Crystal record: Y4PtIn3 (P4/mmm)

The starting structure is a calculated one from the Alexandria database (agm005981765).

Method
Our DFT code relaxed the cell in r2SCAN, with our DFT code's soft PAW datasets, plane waves to 500 eV, Gaussian smearing of 0.1 eV. That geometry also served for the hybrid HSE06 (our DFT code). A copy was also relaxed with PBEsol (our DFT code) and the machine-learned potential PET-OMAD-S.

Computing times, on virtual CPUs of a shared AMD EPYC server
Method | k-points | One run
r2SCAN (our DFT code) | 10×10×2 | 56 s on 1 CPU
r2SCAN (VASP) | 10×10×2 | not given
PBEsol (our DFT code) | 10×10×2 | 38 s on 1 CPU
r2SCAN+SOC (our DFT code) | 10×10×2 | 65 s on 2 CPUs
HSE06 (our DFT code) | 10×10×2 | 41 s on 6 CPUs
PET-OMAD-S | n/a | under 1 s on 1 CPU
One run is the wall time to compute the 8-atom cell from scratch, at fixed geometry with those k-points, plus any analysis of its bands, orbitals and charges, which differs between methods.

HSE06 tends to make a metal's bands too wide and its moments too large, so a GGA is often nearer to measurement. The density of states is a broadened average over interpolated bands, and can be 20% or more from the value at the Fermi level itself.

Structure
data_Y4PtIn3
_symmetry_space_group_name_H-M 'P4/mmm'
_symmetry_Int_Tables_number 123
_cell_length_a 3.515
_cell_length_b 3.515
_cell_length_c 16.348
_cell_angle_alpha 90
_cell_angle_beta 90
_cell_angle_gamma 90
loop_
_atom_site_label
_atom_site_fract_x
_atom_site_fract_y
_atom_site_fract_z
Y1 0 0 0.1029
Y2 0 0 0.368
In1 0.5 0.5 0.5
In2 0.5 0.5 0.2383
Pt1 0.5 0.5 0

Stability
At 0 K, PBEsol finds no imaginary vibration at the zone centre, though PET-OMAD-S finds it unstable, with imaginary vibration in a supercell of 32 atoms (down to 29i cm⁻¹).

Properties
Formation energy (eV/atom): r2SCAN gives −0.795, PBEsol gives −0.711, PET-OMAD-S gives −0.715
Volume per atom (Å³): r2SCAN gives 25.25, PBEsol gives 24.31, PET-OMAD-S gives 24.26
Bulk modulus (GPa): PBEsol gives 73, PET-OMAD-S gives 67
Density of states at E_F (states/eV per atom): r2SCAN gives 0.56, HSE06 gives 0.46, PBEsol gives 0.58
Highest phonon at Γ (cm⁻¹): PBEsol gives 182, PET-OMAD-S gives 171

It has no band gap in r2SCAN. It has none in HSE06 either.